Magnetic moments of Hf9ReMn3As (P63/mmc)

The starting structure is that of Hf9Re4As (P63/mmc), with the Re on one of its sites replaced by Mn.

Method
VASP relaxed the atoms and the lattice in PBE, with PBE PAW potentials (Mn_pv, As, Hf_pv, Re), a 520 eV cutoff, Gaussian smearing of 0.1 eV and 4×4×3 k-points along the computed cell's own vectors. The spins are collinear and spin–orbit coupling is left out, so no moment has an orbital part. An atom's moment is the part within a sphere round it, so the atoms' moments needn't add up to the cell's. In a test, such moments on V to Ni lay typically 0.2 to 0.4 μB from measured ordered moments. In a test, a search of spin orders like the one below ended with antiparallel spins for three in four known antiferromagnets, and with parallel ones for seven in eight ferromagnets.

Computing times, on virtual CPUs of a shared Intel Xeon server
Method | k-points | Work | Runs | Total CPU time
PBE (VASP) | 4×4×3 | 1 cell of 28 atoms, relaxed | 9 | 31 h
A total includes any relaxation, mostly from another method's geometry, and further runs for band edges, spin states, other properties or references, whose cells and meshes can differ.

The PBE formation energy is against the pure elements, each relaxed by the same method, and has no fitted corrections. In a test on known compounds, such values lay typically 0.05 eV per atom from measured enthalpies, and over 0.18 in one case of ten. It doesn't show whether the crystal is stable against other compounds.

Results
Net spin moment of the 28-atom cell: PBE gives 0.00 μB
Formation energy: PBE gives −0.263 eV/atom
Volume: PBE gives 18.92 Å³ per atom

In PBE the state given has antiparallel spins that cancel, and no gap or one of under 0.1 eV. Its spins started with sizes of 4 μB on Mn. The crystal was first relaxed from a start with parallel spins, and two other patterns of signs were then tried at that geometry. The lower lay 3 meV per atom of Mn below the first state, so it was relaxed in its turn and is the one given. The first had no atom with a moment of 0.1 μB or more, with a net moment of 0.01 μB for this cell. So small a difference leaves the true order open. The relaxation kept the symmetry of the atoms and their starting spins. Any distortions of under 0.02 Å were then averaged out.

Structure
The crystal is hexagonal (P63/mmc). Its 28-atom cell in JSON:
{"lattice_angstrom": [[8.5456, 0.0, 0.0], [-4.2728, 7.4007, 0.0], [0.0, 0.0, 8.3776]], "species": ["Mn", "Mn", "Mn", "Mn", "Mn", "Mn", "As", "As", "Hf", "Hf", "Hf", "Hf", "Hf", "Hf", "Hf", "Hf", "Hf", "Hf", "Hf", "Hf", "Hf", "Hf", "Hf", "Hf", "Hf", "Hf", "Re", "Re"], "fractional": [[0.8958, 0.1042, 0.25], [0.8958, 0.7916, 0.25], [0.2084, 0.1042, 0.25], [0.1042, 0.8958, 0.75], [0.1042, 0.2084, 0.75], [0.7916, 0.8958, 0.75], [0.3333, 0.6667, 0.25], [0.6667, 0.3333, 0.75], [0.1914, 0.8086, 0.4533], [0.1914, 0.3829, 0.4533], [0.6171, 0.8086, 0.4533], [0.8086, 0.1914, 0.5467], [0.8086, 0.6171, 0.5467], [0.3829, 0.1914, 0.5467], [0.8086, 0.1914, 0.9533], [0.8086, 0.6171, 0.9533], [0.3829, 0.1914, 0.9533], [0.1914, 0.8086, 0.0467], [0.1914, 0.3829, 0.0467], [0.6171, 0.8086, 0.0467], [0.5404, 0.4596, 0.25], [0.5404, 0.0807, 0.25], [0.9193, 0.4596, 0.25], [0.4596, 0.5404, 0.75], [0.4596, 0.9193, 0.75], [0.0807, 0.5404, 0.75], [0.0, 0.0, 0.5], [0.0, 0.0, 0.0]]}

Spin moments in μB, in the same order of atoms:
PBE: 1.28 1.28 1.28 −1.28 −1.28 −1.28 0.00 0.00 −0.01 −0.01 −0.01 0.01 0.01 0.01 0.01 0.01 0.01 −0.01 −0.01 −0.01 −0.15 −0.15 −0.15 0.15 0.15 0.15 0.00 0.00